Relaxed structures: Li2PbTa2O7

In Li2PbTa2O7, one Li atom in 4 was replaced by Zn or Cd. All runs used one cell of 24 atoms, in which the atoms and the lattice relaxed.

Zn substituting for Li in Li2PbTa2O7 (I4/mmm), 1 in 4, relaxed in PBEsol (Quantum ESPRESSO):
{"group": "C222", "cell": {"a": 5.63, "b": 18.018, "c": 5.634}, "sites": [["Li", "2a", 0, 0, 0], ["Li", "2b", 0, 0.5, 0], ["Li", "2c", 0, 0.5, 0.5], ["O", "4g", 0, 0.1406, 0], ["O", "4g", 0, 0.363, 0], ["O", "4h", 0, 0.146, 0.5], ["O", "4h", 0, 0.3538, 0.5], ["O", "4k", 0.25, 0.25, 0.2347], ["O", "8l", 0.2454, 0.0288, 0.2584], ["Pb", "4k", 0.25, 0.25, 0.7456], ["Ta", "8l", 0.2492, 0.364, 0.2474], ["Zn", "2d", 0, 0, 0.5]]}

Cd substituting for Li in Li2PbTa2O7 (I4/mmm), 1 in 4, relaxed in PBEsol (Quantum ESPRESSO):
{"group": "C222", "cell": {"a": 5.64, "b": 18.504, "c": 5.652}, "sites": [["Cd", "2d", 0, 0, 0.5], ["Li", "2a", 0, 0, 0], ["Li", "2b", 0, 0.5, 0], ["Li", "2c", 0, 0.5, 0.5], ["O", "4g", 0, 0.1493, 0], ["O", "4g", 0, 0.3496, 0], ["O", "4h", 0, 0.1412, 0.5], ["O", "4h", 0, 0.357, 0.5], ["O", "4k", 0.25, 0.25, 0.2727], ["O", "8l", 0.2396, 0.4652, 0.2343], ["Pb", "4k", 0.25, 0.25, 0.741], ["Ta", "8l", 0.2474, 0.3607, 0.2473]]}
